Trigonal In6Al5GaS6Se6 from first principles

In6Al5GaS6Se6 was modelled from InGaSSe (P3m1; itself made from InSe by substitution) by replacing 83.3% of the Ga by Al in an ordered pattern.

Structure relaxed by PBE+D3(BJ) in our DFT code. Also run on that structure: the hybrid PBE0@PBE (GPAW). Relaxed separately: the machine-learned potential PET-OMat-S+D3(BJ).

Computing times, on virtual CPUs of a shared Intel Xeon (Granite Rapids) server
Method | k-points | One run
PBE+D3(BJ) (our DFT code) | 4×4×1 | 2.1 min on 1 CPU
r2SCAN+rVV10 (our DFT code) | 4×4×1 | 52 s on 2 CPUs
PBE0@PBE (GPAW) | 2×2×1 | not given
PET-OMat-S+D3(BJ) | n/a | 1.6 s on 1 CPU
One run is the wall time to compute the 24-atom cell from scratch, at fixed geometry with those k-points, plus any analysis of its bands, orbitals and charges, which differs between methods.

The formation energy's elemental references include the S8 molecule.

Trigonal, P31m (No. 157), with a = 6.564 Å, c = 16.154 Å
S 3c (0, 0.6666, 0.8366), 3c (0, 0.3347, 0.6533)
Al 2b (1/3, 2/3, 0.5988), 3c (0, 0.3334, 0.0791)
Ga 1a (0, 0, 0.5869)
Se 3c (0, 0.6668, 0.1492), 3c (0, 0.3401, 0.3422)
In 2b (1/3, 2/3, 0.4342), 1a (0, 0, 0.4236), 3c (0, 0.3334, 0.9142)

At 0 K, PET-OMat-S+D3(BJ) finds no imaginary vibration at the zone centre.

Band gap (eV): PBE+D3(BJ) gives 1.13, PBE0@PBE gives 2.57
Formation energy (eV/atom): PBE+D3(BJ) gives −0.618, PET-OMat-S+D3(BJ) gives −0.617
Volume per atom (Å³): PBE+D3(BJ) gives 25.12, PET-OMat-S+D3(BJ) gives 25.08
Bulk modulus (GPa): PET-OMat-S+D3(BJ) gives 32
Harmonic-mean electron mass (m_e): PBE+D3(BJ) gives 0.196
Harmonic-mean hole mass (m_e): PBE+D3(BJ) gives 0.35

In PBE+D3(BJ) the gap is direct in this ordered cell; the valence edge is mainly S p and Se p.